Relaxed structures: SnSSe

In a sheet of SnSSe, one S atom in 12 was replaced by As, Sb or Bi. All runs used one cell of 36 atoms, in which the atoms and the in-plane lattice relaxed.

A sheet of SnSSe, relaxed in HSE06:
36
Lattice="6.4708 11.2322 0 -12.9416 0 0 0 0 16.2792" pbc="T T F"
Se -10.808 0 6.554
Se -4.337 0 6.554
Se -4.337 3.744 6.554
Se 2.134 3.744 6.554
Se -4.337 7.488 6.554
Se 2.134 7.488 6.554
S -7.584 1.872 6.732
S -1.113 1.872 6.732
S -7.584 5.616 6.732
S -1.113 5.616 6.732
S -1.113 9.36 6.732
S 5.358 9.36 6.732
Sn -6.498 0 8.149
Sn -0.027 0 8.149
Sn -9.733 1.872 8.149
Sn -3.262 1.872 8.149
Sn -6.498 3.744 8.149
Sn -0.027 3.744 8.149
Sn -3.262 5.616 8.149
Sn 3.208 5.616 8.149
Sn -6.498 7.488 8.149
Sn -0.027 7.488 8.149
Sn -3.262 9.36 8.149
Sn 3.208 9.36 8.149
S -5.412 1.872 9.566
S 1.059 1.872 9.566
S -5.412 5.616 9.566
S 1.059 5.616 9.566
S -5.412 9.36 9.566
S 1.059 9.36 9.566
Se -8.658 0 9.745
Se -2.188 0 9.745
Se -8.658 3.744 9.745
Se -2.188 3.744 9.745
Se -2.188 7.488 9.745
Se 4.283 7.488 9.745

A sheet of SnSSe, relaxed in HSE12:
36
Lattice="6.4574 11.2091 0 -12.9148 0 0 0 0 16.2792" pbc="T T F"
Se -10.786 0 6.561
Se -4.329 0 6.561
Se -4.329 3.736 6.561
Se 2.129 3.736 6.561
Se -4.329 7.473 6.561
Se 2.129 7.473 6.561
S -7.568 1.868 6.739
S -1.11 1.868 6.739
S -7.568 5.605 6.739
S -1.11 5.605 6.739
S -1.11 9.341 6.739
S 5.347 9.341 6.739
Sn -6.484 0 8.149
Sn -0.027 0 8.149
Sn -9.713 1.868 8.149
Sn -3.256 1.868 8.149
Sn -6.484 3.736 8.149
Sn -0.027 3.736 8.149
Sn -3.256 5.605 8.149
Sn 3.202 5.605 8.149
Sn -6.484 7.473 8.149
Sn -0.027 7.473 8.149
Sn -3.256 9.341 8.149
Sn 3.202 9.341 8.149
S -5.401 1.868 9.56
S 1.056 1.868 9.56
S -5.401 5.605 9.56
S 1.056 5.605 9.56
S -5.401 9.341 9.56
S 1.056 9.341 9.56
Se -8.64 0 9.738
Se -2.183 0 9.738
Se -8.64 3.736 9.738
Se -2.183 3.736 9.738
Se -2.183 7.473 9.738
Se 4.275 7.473 9.738

As substituting for S in a sheet of SnSSe, 1 in 12, spin-polarized, relaxed in HSE06:
36
Lattice="6.4852 11.2411 0 -12.9705 0 0 0 0 16.2792" pbc="T T F"
As -7.567 1.874 6.447
Se -4.278 3.758 6.497
Se 2.207 11.231 6.497
Se -10.791 0.053 6.639
Se -10.791 3.694 6.639
Se -4.345 7.509 6.554
Se 2.14 7.479 6.554
S -1.091 5.608 6.729
S -7.624 5.681 6.721
S -1.138 9.307 6.721
S 5.394 9.38 6.729
S -1.077 1.874 6.761
Sn -6.518 0.028 8.073
Sn -3.282 1.874 8.123
Sn -6.518 3.719 8.073
Sn -3.272 5.617 8.124
Sn -6.516 7.493 8.139
Sn -0.03 7.495 8.139
Sn 3.213 9.371 8.124
Sn -0.051 3.765 8.181
Sn 3.229 5.63 8.171
Sn -3.256 9.358 8.171
Sn 6.434 11.223 8.181
Sn -9.869 1.874 8.401
S -5.448 5.577 9.514
S 1.037 9.411 9.514
S -5.393 1.874 9.55
S 1.061 5.635 9.577
S -5.424 9.354 9.577
S 0.973 1.874 9.681
Se -2.215 3.75 9.742
Se -2.199 7.472 9.748
Se 4.287 7.516 9.748
Se 4.271 11.238 9.742
Se -8.662 3.771 9.796
Se -2.176 11.217 9.796

As substituting for S in a sheet of SnSSe, 1 in 12, spin-polarized, relaxed in PBEsol:
36
Lattice="6.4131 11.2098 0 -12.8262 0 0 0 0 16.2792" pbc="T T F"
As -7.545 1.868 6.503
Se -4.28 3.744 6.485
Se -4.293 7.489 6.53
Se 2.12 7.457 6.53
Se 2.133 11.202 6.485
Se -10.648 0.036 6.579
Se -10.648 3.701 6.579
S -1.076 1.868 6.698
S -1.083 5.585 6.688
S -7.53 5.664 6.703
S -1.117 9.282 6.703
S 5.33 9.362 6.688
Sn -0.027 0.002 8.147
Sn -3.26 1.868 8.106
Sn -6.48 3.74 8.133
Sn -0.027 3.735 8.147
Sn -3.236 5.599 8.123
Sn -6.444 7.484 8.141
Sn -0.031 7.462 8.141
Sn 3.177 9.348 8.123
Sn -0.067 11.206 8.133
Sn 3.187 5.608 8.175
Sn -3.226 9.338 8.175
Sn -9.619 1.868 8.345
S -5.357 1.868 9.587
S 1.028 1.868 9.638
S -5.375 5.582 9.562
S 1.038 5.606 9.597
S -5.375 9.34 9.597
S 1.038 9.364 9.562
Se -2.183 0.013 9.744
Se -2.183 3.724 9.744
Se -2.179 7.444 9.77
Se 4.234 7.503 9.77
Se -8.579 3.808 9.874
Se -2.166 11.138 9.874

As substituting for S in a sheet of SnSSe, 1 in 12, spin-polarized, relaxed in r2SCAN:
36
Lattice="6.4751 11.2949 0 -12.9501 0 0 0 0 16.2792" pbc="T T F"
As -7.569 1.882 6.474
Se -4.308 3.774 6.501
Se -4.338 7.54 6.548
Se 2.137 7.519 6.548
Se 2.167 11.285 6.501
Se -10.764 0.026 6.591
Se -10.764 3.739 6.591
S -1.086 1.882 6.723
S -1.094 5.629 6.711
S -7.608 5.712 6.716
S -1.133 9.348 6.716
S 5.381 9.431 6.711
Sn -3.287 1.882 8.115
Sn -6.538 3.772 8.117
Sn -3.267 5.64 8.131
Sn -6.507 7.54 8.146
Sn -0.032 7.52 8.146
Sn 3.208 9.419 8.131
Sn -0.063 11.288 8.117
Sn -0.031 0 8.158
Sn -0.031 3.765 8.158
Sn 3.216 5.656 8.177
Sn -3.259 9.404 8.177
Sn -9.733 1.882 8.319
S -5.433 5.621 9.549
S 1.042 9.439 9.549
S -5.416 1.882 9.561
S 1.042 1.882 9.628
S 1.05 5.651 9.589
S -5.425 9.409 9.589
Se -2.204 0.011 9.742
Se -2.204 3.754 9.742
Se -8.664 3.815 9.839
Se -2.199 7.503 9.764
Se 4.276 7.557 9.764
Se -2.189 11.245 9.839

As substituting for S in a sheet of SnSSe, 1 in 12, spin-polarized, relaxed in HSE12:
36
Lattice="6.4799 11.2148 0 -12.9598 0 0 0 0 16.2792" pbc="T T F"
As -7.561 1.869 6.451
Se -4.268 3.75 6.502
Se 2.212 11.203 6.502
Se -4.343 7.493 6.56
Se 2.137 7.46 6.56
Se -10.787 0.056 6.653
Se -10.787 3.683 6.653
S -1.091 5.597 6.738
S -7.617 5.667 6.727
S -1.137 9.286 6.727
S 5.389 9.356 6.738
S -1.074 1.869 6.773
Sn -6.505 0.03 8.063
Sn -3.275 1.869 8.124
Sn -6.505 3.708 8.063
Sn -3.269 5.605 8.123
Sn -6.51 7.474 8.139
Sn -0.03 7.479 8.139
Sn 3.211 9.348 8.123
Sn -0.054 3.76 8.185
Sn 3.227 5.616 8.17
Sn -3.253 9.337 8.17
Sn 6.426 11.193 8.185
Sn -9.88 1.869 8.417
S -5.384 1.869 9.54
S -5.444 5.562 9.504
S 1.036 9.392 9.504
S 1.061 5.624 9.571
S -5.419 9.329 9.571
S 0.959 1.869 9.686
Se -2.214 3.744 9.736
Se -2.197 7.456 9.741
Se 4.283 7.497 9.741
Se 4.266 11.209 9.736
Se -8.65 3.758 9.782
Se -2.17 11.195 9.782

Sb substituting for S in a sheet of SnSSe, 1 in 12, spin-polarized, relaxed in HSE06:
36
Lattice="6.4897 11.2742 0 -12.9795 0 0 0 0 16.2792" pbc="T T F"
Sb -7.618 1.879 6.203
Se -4.257 3.783 6.492
Se 2.232 11.25 6.492
Se -4.347 7.534 6.57
Se 2.143 7.498 6.57
Se -10.798 0.051 6.654
Se -10.798 3.707 6.654
S -1.084 5.616 6.743
S -7.633 5.744 6.724
S -1.144 9.288 6.724
S 5.406 9.417 6.743
S -1.069 1.879 6.773
Sn -3.291 1.879 8.113
Sn -6.525 3.766 8.06
Sn -3.267 5.636 8.131
Sn 3.223 9.396 8.131
Sn -0.035 11.267 8.06
Sn -0.055 3.772 8.198
Sn 3.234 5.648 8.185
Sn -6.519 7.531 8.152
Sn -0.029 7.501 8.152
Sn -3.255 9.384 8.185
Sn 6.435 11.26 8.198
Sn -9.866 1.879 8.428
S -5.421 1.879 9.513
S -5.453 5.593 9.513
S 1.036 9.439 9.513
S 1.063 5.645 9.59
S -5.427 9.387 9.59
Se -2.227 0.004 9.746
S 0.975 1.879 9.694
Se -2.227 3.754 9.746
Se -8.661 3.794 9.809
Se -2.201 7.488 9.761
Se 4.288 7.544 9.761
Se -2.171 11.239 9.809

Sb substituting for S in a sheet of SnSSe, 1 in 12, spin-polarized, relaxed in PBEsol:
36
Lattice="6.4308 11.234 0 -12.8616 0 0 0 0 16.2792" pbc="T T F"
Sb -7.637 1.872 6.271
Se -4.263 3.764 6.473
Se -4.303 7.512 6.539
Se 2.128 7.467 6.539
Se 2.168 11.214 6.473
Se -10.677 0.049 6.608
Se -10.677 3.696 6.608
S -1.067 1.872 6.715
S -1.078 5.592 6.698
S -7.55 5.714 6.703
S -1.119 9.265 6.703
S 5.353 9.387 6.698
Sn -3.271 1.872 8.096
Sn -6.483 3.77 8.114
Sn -3.238 5.617 8.121
Sn -6.458 7.513 8.148
Sn -0.027 7.466 8.148
Sn 3.193 9.362 8.121
Sn -0.053 11.208 8.114
Sn -0.041 3.746 8.168
Sn 3.205 5.622 8.181
Sn -3.226 9.357 8.181
Sn 6.39 11.232 8.168
Sn -9.69 1.872 8.427
S -5.38 1.872 9.557
S -5.388 5.594 9.555
S 1.049 5.613 9.606
S -5.382 9.365 9.606
S 1.043 9.384 9.555
Se -2.205 0.013 9.746
S 0.995 1.872 9.68
Se -2.205 3.732 9.746
Se -2.182 7.458 9.776
Se 4.248 7.521 9.776
Se -8.586 3.823 9.881
Se -2.155 11.156 9.881

Sb substituting for S in a sheet of SnSSe, 1 in 12, spin-polarized, relaxed in r2SCAN:
36
Lattice="6.5038 11.3156 0 -13.0076 0 0 0 0 16.2792" pbc="T T F"
Sb -7.63 1.886 6.202
Se -4.276 3.797 6.49
Se 2.228 11.29 6.49
Se -10.83 0.035 6.623
Se -10.83 3.737 6.623
Se 2.148 7.529 6.563
Se -4.356 7.559 6.563
S -1.09 5.638 6.732
S -7.646 5.763 6.716
S -1.142 9.324 6.716
S 5.413 9.45 6.732
S -1.079 1.886 6.754
Sn -3.3 1.886 8.116
Sn -6.544 3.788 8.076
Sn -3.274 5.657 8.139
Sn 3.23 9.43 8.139
Sn -0.04 11.299 8.076
Sn -0.051 3.781 8.191
Sn 3.238 5.668 8.184
Sn -0.029 7.526 8.157
Sn -6.533 7.561 8.157
Sn -3.266 9.419 8.184
Sn 6.453 11.306 8.191
Sn -9.856 1.886 8.377
S -5.438 1.886 9.531
S -5.461 5.62 9.537
S 1.042 9.467 9.537
S 1.064 5.662 9.603
S -5.439 9.425 9.603
S 1.006 1.886 9.677
Se -2.228 0.007 9.757
Se -8.689 3.806 9.817
Se -2.228 3.765 9.757
Se -2.207 7.519 9.775
Se 4.297 7.569 9.775
Se -2.185 11.281 9.817

Sb substituting for S in a sheet of SnSSe, 1 in 12, spin-polarized, relaxed in HSE12:
36
Lattice="6.4817 11.248 0 -12.9635 0 0 0 0 16.2792" pbc="T T F"
Sb -7.604 1.875 6.198
Se -4.247 3.775 6.497
Se 2.235 11.223 6.497
Se -4.342 7.518 6.577
Se 2.139 7.479 6.577
Se -10.786 0.055 6.669
Se -10.786 3.694 6.669
S -7.626 5.731 6.729
S -1.144 9.266 6.729
S -1.065 1.875 6.784
S -1.082 5.603 6.751
S 5.4 9.394 6.751
Sn -3.284 1.875 8.113
Sn -6.514 3.753 8.051
Sn -3.263 5.623 8.129
Sn 3.219 9.374 8.129
Sn -0.032 11.245 8.051
Sn -0.057 3.765 8.202
Sn 3.231 5.635 8.185
Sn -6.511 7.512 8.152
Sn -0.029 7.485 8.152
Sn -3.251 9.362 8.185
Sn 6.425 11.232 8.202
Sn -9.868 1.875 8.442
S -5.411 1.875 9.502
S -5.448 5.577 9.502
S 1.033 9.42 9.502
S 1.062 5.634 9.585
S -5.42 9.363 9.585
Se -2.225 0.002 9.74
S 0.965 1.875 9.698
Se -2.225 3.747 9.74
Se -8.648 3.781 9.797
Se -2.199 7.471 9.754
Se 4.283 7.526 9.754
Se -2.166 11.217 9.797

Bi substituting for S in a sheet of SnSSe, 1 in 12, spin-polarized, relaxed in HSE06:
36
Lattice="6.4933 11.2827 0 -12.9866 0 0 0 0 16.2792" pbc="T T F"
Bi -7.648 1.88 6.116
Se -4.252 3.788 6.489
Se 2.242 11.256 6.489
Se -4.349 7.542 6.573
Se 2.145 7.501 6.573
Se -10.801 0.055 6.661
Se -10.801 3.706 6.661
S -1.081 5.616 6.744
S -7.641 5.761 6.724
S -1.147 9.282 6.724
S 5.412 9.428 6.744
S -1.065 1.88 6.777
Sn -3.294 1.88 8.11
Sn -6.528 3.773 8.065
Sn -3.266 5.641 8.129
Sn 3.227 9.403 8.129
Sn -0.035 11.27 8.065
Sn -0.057 3.773 8.204
Sn 3.239 5.653 8.189
Sn -6.522 7.542 8.152
Sn -0.029 7.502 8.152
Sn -3.254 9.391 8.189
Sn 6.436 11.27 8.204
Sn -9.869 1.88 8.442
S -5.424 1.88 9.511
S -5.457 5.597 9.51
S 1.037 9.446 9.51
S 1.065 5.648 9.592
S -5.429 9.396 9.592
Se -2.233 0.005 9.746
S 0.974 1.88 9.7
Se -2.233 3.756 9.746
Se -8.667 3.801 9.819
Se -2.202 7.491 9.762
Se 4.291 7.552 9.762
Se -2.174 11.242 9.819

Bi substituting for S in a sheet of SnSSe, 1 in 12, spin-polarized, relaxed in PBEsol:
36
Lattice="6.4362 11.2423 0 -12.8724 0 0 0 0 16.2792" pbc="T T F"
Bi -7.683 1.874 6.188
Se -4.257 3.767 6.468
Se -4.305 7.521 6.539
Se 2.131 7.469 6.539
Se 2.179 11.223 6.468
Se -10.68 0.055 6.619
Se -10.68 3.692 6.619
S -1.063 1.874 6.719
S -1.076 5.592 6.698
S -7.556 5.729 6.702
S -1.12 9.261 6.702
S 5.36 9.398 6.698
Sn -3.275 1.874 8.093
Sn -6.485 3.776 8.117
Sn -3.239 5.622 8.117
Sn -6.463 7.524 8.146
Sn -0.026 7.466 8.146
Sn 3.197 9.367 8.117
Sn -0.049 11.214 8.117
Sn -0.046 3.75 8.173
Sn 3.213 5.626 8.182
Sn -3.223 9.363 8.182
Sn 6.39 11.24 8.173
Sn -9.709 1.874 8.47
S -5.392 5.599 9.55
S 1.044 9.391 9.55
S -5.381 1.874 9.556
S 1.053 5.615 9.605
S -5.383 9.375 9.605
Se -2.212 0.012 9.745
S 0.981 1.874 9.695
Se -2.212 3.735 9.745
Se -2.183 7.462 9.775
Se 4.253 7.528 9.775
Se -8.59 3.834 9.893
Se -2.153 11.156 9.893

Bi substituting for S in a sheet of SnSSe, 1 in 12, spin-polarized, relaxed in r2SCAN:
36
Lattice="6.507 11.3239 0 -13.0141 0 0 0 0 16.2792" pbc="T T F"
Bi -7.656 1.887 6.119
Se -4.269 3.802 6.488
Se 2.238 11.296 6.488
Se -10.834 0.035 6.629
Se -10.834 3.739 6.629
Se 2.149 7.533 6.566
Se -4.358 7.565 6.566
S -1.088 5.639 6.733
S -7.651 5.78 6.716
S -1.144 9.318 6.716
S 5.419 9.459 6.733
S -1.076 1.887 6.757
Sn -3.303 1.887 8.114
Sn -6.545 3.797 8.082
Sn -3.273 5.662 8.137
Sn 3.234 9.436 8.137
Sn -0.038 11.301 8.082
Sn -0.053 3.784 8.195
Sn 3.242 5.673 8.187
Sn -0.029 7.527 8.158
Sn -6.536 7.572 8.158
Sn -3.265 9.425 8.187
Sn 6.454 11.315 8.195
Sn -9.862 1.887 8.395
S -5.44 1.887 9.53
S -5.464 5.624 9.535
S 1.043 9.474 9.535
S 1.065 5.665 9.605
S -5.442 9.433 9.605
S 1.002 1.887 9.683
Se -2.232 0.007 9.756
Se -8.695 3.814 9.827
Se -2.232 3.768 9.756
Se -2.208 7.522 9.776
Se 4.299 7.577 9.776
Se -2.188 11.284 9.827

Bi substituting for S in a sheet of SnSSe, 1 in 12, spin-polarized, relaxed in HSE12:
36
Lattice="6.486 11.2571 0 -12.9719 0 0 0 0 16.2792" pbc="T T F"
Bi -7.633 1.876 6.109
Se -4.239 3.78 6.494
Se 2.247 11.229 6.494
Se -4.345 7.526 6.58
Se 2.141 7.483 6.58
Se -10.79 0.061 6.678
Se -10.79 3.691 6.678
S -7.634 5.75 6.729
S -1.148 9.259 6.729
S -1.061 1.876 6.789
S -1.078 5.603 6.753
S 5.408 9.407 6.753
Sn -3.288 1.876 8.111
Sn -6.518 3.761 8.052
Sn -3.262 5.628 8.128
Sn 3.224 9.381 8.128
Sn -0.032 11.249 8.052
Sn -0.059 3.767 8.209
Sn 3.236 5.641 8.189
Sn -6.515 7.523 8.152
Sn -0.029 7.486 8.152
Sn -3.25 9.369 8.189
Sn 6.427 11.242 8.209
Sn -9.874 1.876 8.46
S -5.415 1.876 9.498
S -5.453 5.581 9.497
S 1.033 9.429 9.497
S 1.064 5.638 9.587
S -5.422 9.371 9.587
Se -2.231 0.003 9.742
S 0.962 1.876 9.707
Se -2.231 3.75 9.742
Se -8.654 3.789 9.806
Se -2.2 7.475 9.755
Se 4.285 7.535 9.755
Se -2.168 11.221 9.806
